Relaxed structures: CdZn4Te5

Biaxial strain was applied to CdZn4Te5 in the (001) plane. Positive strain is tensile. The atoms and the rest of the lattice relaxed, so that the only stress is the imposed one.

CdZn4Te5 (I-4m2), +0.5% biaxial strain in the (001) plane, relaxed in PBE (VASP):
{"group": "I-4m2", "cell": {"a": 4.453, "c": 31.208}, "sites": [["Cd", "2b", 0, 0, 0.5], ["Te", "2c", 0, 0.5, 0.25], ["Te", "4f", 0, 0.5, 0.0565], ["Te", "4f", 0, 0.5, 0.6531], ["Zn", "4e", 0, 0, 0.1046], ["Zn", "4e", 0, 0, 0.2984]]}

CdZn4Te5 (I-4m2), +1% biaxial strain in the (001) plane, relaxed in PBE (VASP):
{"group": "I-4m2", "cell": {"a": 4.475, "c": 31.033}, "sites": [["Cd", "2b", 0, 0, 0.5], ["Te", "2c", 0, 0.5, 0.25], ["Te", "4f", 0, 0.5, 0.0565], ["Te", "4f", 0, 0.5, 0.6531], ["Zn", "4e", 0, 0, 0.1046], ["Zn", "4e", 0, 0, 0.2984]]}

CdZn4Te5 (I-4m2), +1.5% biaxial strain in the (001) plane, relaxed in PBE (VASP):
{"group": "I-4m2", "cell": {"a": 4.497, "c": 30.855}, "sites": [["Cd", "2b", 0, 0, 0.5], ["Te", "2c", 0, 0.5, 0.25], ["Te", "4f", 0, 0.5, 0.0565], ["Te", "4f", 0, 0.5, 0.6531], ["Zn", "4e", 0, 0, 0.1046], ["Zn", "4e", 0, 0, 0.2984]]}

CdZn4Te5 (I-4m2), +1.5% biaxial strain in the (001) plane, other dimensions held, relaxed in PBE (VASP):
{"group": "I-4m2", "cell": {"a": 4.497, "c": 31.384}, "sites": [["Cd", "2b", 0, 0, 0.5], ["Te", "2c", 0, 0.5, 0.25], ["Te", "4f", 0, 0.5, 0.0564], ["Te", "4f", 0, 0.5, 0.6531], ["Zn", "4e", 0, 0, 0.1045], ["Zn", "4e", 0, 0, 0.2984]]}
